Relaxed structures: SnGeN2

Biaxial strain was applied to SnGeN2 in the (001) plane. Positive strain is tensile. Indices refer to the conventional cell of the ordered crystal (Ima2). The atoms and the rest of the lattice relaxed, so that the only stress is the imposed one.

SnGeN2 (Ima2), -1% biaxial strain in the (001) plane, relaxed in PBE (VASP):
{"group": "Ima2", "cell": {"a": 5.651, "b": 7.733, "c": 5.175}, "sites": [["Ge", "4b", 0.25, 0.1319, 0.2517], ["N", "4a", 0, 0, 0.4042], ["N", "4b", 0.25, 0.1443, 0.8954], ["Sn", "4b", 0.25, 0.6207, 0.1987]]}

SnGeN2 (Ima2), -0.5% biaxial strain in the (001) plane, relaxed in PBE (VASP):
{"group": "Ima2", "cell": {"a": 5.679, "b": 7.772, "c": 5.165}, "sites": [["Ge", "4b", 0.25, 0.1319, 0.252], ["N", "4a", 0, 0, 0.4039], ["N", "4b", 0.25, 0.1451, 0.8951], ["Sn", "4b", 0.25, 0.6195, 0.1989]]}

SnGeN2 (Ima2), +0.5% biaxial strain in the (001) plane, relaxed in PBE (VASP):
{"group": "Ima2", "cell": {"a": 5.736, "b": 7.85, "c": 5.144}, "sites": [["Ge", "4b", 0.25, 0.132, 0.2526], ["N", "4a", 0, 0, 0.4033], ["N", "4b", 0.25, 0.1465, 0.8947], ["Sn", "4b", 0.25, 0.6173, 0.1994]]}

SnGeN2 (Ima2), +1% biaxial strain in the (001) plane, relaxed in PBE (VASP):
{"group": "Ima2", "cell": {"a": 5.765, "b": 7.89, "c": 5.134}, "sites": [["Ge", "4b", 0.25, 0.1321, 0.2529], ["N", "4a", 0, 0, 0.4031], ["N", "4b", 0.25, 0.1472, 0.8945], ["Sn", "4b", 0.25, 0.6162, 0.1996]]}

SnGeN2 (Ima2), +1% biaxial strain in the (001) plane, other dimensions held, relaxed in PBE (VASP):
{"group": "Ima2", "cell": {"a": 5.765, "b": 7.89, "c": 5.154}, "sites": [["Ge", "4b", 0.25, 0.1322, 0.2528], ["N", "4a", 0, 0, 0.4029], ["N", "4b", 0.25, 0.1473, 0.8953], ["Sn", "4b", 0.25, 0.6159, 0.1991]]}
